Crystal record: MnAl2Pd9 (P-3m1)

MnAl2Pd9 was built from MnPd3 (Pm-3m) by replacing 66.7% of the Mn by Al in an ordered pattern.

Our DFT code relaxed the cell in r2SCAN, with our DFT code's soft PAW datasets, plane waves to 500 eV, Gaussian smearing of 0.1 eV. That geometry also served for PBEsol+SOC (VASP). A copy was also relaxed with PBEsol (our DFT code).

Computing times, on virtual CPUs of a shared AMD EPYC server
Method | k-points | One run
r2SCAN (our DFT code) | 6×6×5 | 1.7 min on 1 CPU
PBEsol (our DFT code) | 6×6×5 | 58 s on 1 CPU
PBEsol+SOC (VASP) | 6×6×5 | not given
PBEsol+DMFT (w2dynamics) | 8×8×6 | not given
One run is the wall time to compute the 12-atom cell from scratch, at fixed geometry with those k-points, plus any analysis of its bands, orbitals and charges, which differs between methods. DMFT's k-points and times are for primitive cells, which can have fewer atoms, and one run covers its bands and all the iterations of its loop.

A machine-learned potential finds that this structure, once disturbed, distorts and gains at least 7 meV per atom. r2SCAN tends to overstate a metal's moments. The formation energy's elemental references include antiferromagnetic fcc Mn. The density of states is a broadened average over interpolated bands, and can be 20% or more from the value at the Fermi level itself. Bulk MnAl2Pd9 was computed with parallel spins. At its relaxed geometry under PBEsol, the lower of two antiparallel starts ends about 15 meV per magnetic atom higher, and no other order was tried.

Property | r2SCAN | PBEsol | PBEsol+SOC
Formation energy (eV/atom) | −0.530 | −0.478 | n/a
Spin moment per atom (μB) | 0.38 | 0.34 | 0.35
Volume per atom (Å³) | 14.63 | 14.27 | n/a
Bulk modulus (GPa) | n/a | 187 | n/a
Density of states within 0.4 eV of E_F (states/eV per atom) | 0.73 | 0.79 | 0.80
Shear modulus (GPa) | n/a | 61 | n/a

It has no band gap in r2SCAN, and the states at the Fermi level are mainly Pd d. Dynamical mean-field theory (PBEsol+DMFT in w2dynamics; U = 6 eV and J = 0.76 eV on Mn d; U = 5.1 eV and J = 0.7 eV on Pd d) describes the paramagnet at 600 K. Such results depend on U and J. The paramagnet is a metal whose carriers scatter off the localised d electrons of Mn, so no mass enhancement is given. It has unscreened d moments of up to 4.1 μB.

At 0 K, r2SCAN finds no imaginary vibration at the zone centre.

data_MnAl2Pd9
_symmetry_space_group_name_H-M 'P-3m1'
_symmetry_Int_Tables_number 164
_cell_length_a 5.492
_cell_length_b 5.492
_cell_length_c 6.72
_cell_angle_alpha 90
_cell_angle_beta 90
_cell_angle_gamma 120
loop_
_atom_site_label
_atom_site_fract_x
_atom_site_fract_y
_atom_site_fract_z
Al1 0.3333 0.6667 0.1736
Mn1 0 0 0.5
Pd1 0.3359 0.1679 0.1638
Pd2 0 0.5 0.5